Computed properties of MoTi2C (Cmcm)

This crystal was derived from MoCr2C (Cmcm) by replacing Cr by Ti.

How was it computed?
Structure relaxed by r2SCAN in the program VASP. Also run on that structure: LDA (VASP). Relaxed separately: PBEsol (GPAW) and the machine-learned potential PET-OMat-S.

Computing times, on virtual CPUs of a shared Intel Xeon server
Method | k-points | One run
r2SCAN (VASP) | 13×13×6 | not given
PBEsol (GPAW) | 13×13×6 | 3.8 min on 8 CPUs
LDA (VASP) | 13×13×6 | not given
PET-OMat-S | n/a | under 1 s on 1 CPU
One run is the wall time to compute the 8-atom cell from scratch, at fixed geometry with those k-points, plus any analysis of its bands, orbitals and charges, which differs between methods.

The formation energy's elemental references include diamond-cubic C. The density of states is a broadened average over interpolated bands, and can be 20% or more from the value at the Fermi level itself.

Where are the atoms?
The crystal is orthorhombic (Cmcm). Its primitive cell in extended XYZ format, in Å:
8
Lattice="1.5182 -5.0465 0 1.5182 5.0465 0 0 0 6.8729" pbc="T T T"
C 1.518 2.514 1.718
C 1.518 -2.514 5.155
Ti 1.518 -1.429 0.38
Ti 1.518 1.429 6.493
Ti 1.518 1.429 3.817
Ti 1.518 -1.429 3.056
Mo 1.518 -4.085 1.718
Mo 1.518 4.085 5.155

What is known of its stability?
At 0 K, PET-OMat-S finds it unstable against strain.

What does the calculation predict?
Method | Formation energy (eV/atom) | Volume per atom (Å³) | Density of states at E_F (states/eV per atom)
r2SCAN | −0.352 | 13.16 | 0.63
PBEsol | −0.337 | 12.78 | 0.70
PET-OMat-S | −0.292 | 13.17 | n/a
LDA | n/a | n/a | 0.70

It has no band gap in r2SCAN, and the states at the Fermi level are mainly Ti d and Mo d.